Monoclinic LiInV2O7 from first principles

The starting structure is that of NaScAs2O7 (C2), with As replaced by V, Sc replaced by In, and Na replaced by Li.

Method
VASP relaxed the atoms and the lattice in PBE+U, with PBE PAW potentials (Li_sv, O, V_pv, In_d), a 520 eV cutoff, Gaussian smearing of 0.05 eV, U = 3.25 eV on V d and 4×4×5 k-points along the computed cell's own vectors. r2SCAN was run once at that geometry, with no U, from the same starting spins. The spins are collinear and spin–orbit coupling is left out, so no moment has an orbital part. An atom's moment is the part within a sphere round it, so the atoms' moments needn't add up to the cell's.

Computing times, on virtual CPUs of a shared Intel Xeon server
Method | k-points | Work | Runs | Total CPU time
PBE+U (VASP) | 4×4×5 | 1 cell of 11 atoms, relaxed | 6 | 56 min
r2SCAN (VASP) | 4×4×5 | 1 cell of 11 atoms, fixed geometry | 1 | 12 min
A total includes any relaxation, mostly from another method's geometry, and further runs for band edges, spin states, other properties or references, whose cells and meshes can differ.

A machine-learned potential finds that the relaxed structure, once disturbed, distorts and gains about 6 meV per atom or more. The PBE+U formation energy is against the pure elements, each relaxed by the same method but with no U on V. It includes the fitted corrections of Wang et al. (2021) that the Materials Project uses: −0.687 eV for each O and −1.700 eV for each V. In a test on known compounds, such values lay typically 0.05 eV per atom from measured enthalpies, and over 0.18 in one case of ten. It doesn't show whether the crystal is stable against other compounds.

Structure
The crystal is monoclinic (C2). Its 11-atom cell in fractional coordinates:
a, b, c = 5.656, 5.656, 5.063 Å; α, β, γ = 99.57°, 99.57°, 101.61°
Li 0.7399 0.2601 0.5
O 0.389 0.9782 0.7422
O 0.4515 0.3364 0.2178
O 0.1426 0.3639 0.6938
O 0.0218 0.611 0.2578
O 0.981 0.019 0
O 0.6361 0.8574 0.3062
O 0.6636 0.5485 0.7822
V 0.2511 0.1825 0.9084
V 0.8175 0.7489 0.0916
In 0.3727 0.6273 0.5

Spin moments in μB, in the same order of atoms:
PBE+U: 0.00 0.00 0.00 0.00 0.00 0.00 0.00 0.00 0.00 0.00 0.00
r2SCAN: 0.00 0.00 0.00 0.00 0.00 0.00 0.00 0.00 0.00 0.00 0.00

Results
Net spin moment of the 11-atom cell: PBE+U gives 0.00 μB, r2SCAN gives 0.01 μB
Formation energy: PBE+U gives −2.305 eV/atom
Volume: PBE+U gives 13.91 Å³ per atom

In PBE+U the state given has no atom with a moment of 0.1 μB or more, and a gap at the computed k-points. Its spins started with sizes of 3 μB on V. The crystal was first relaxed from a start with parallel spins, and two other patterns of signs were then tried at that geometry. Both ended with much the same moments as the first. An order that wasn't tried may lie lower. The relaxation kept the symmetry of the atoms and their starting spins. Any distortions of under 0.02 Å were then averaged out.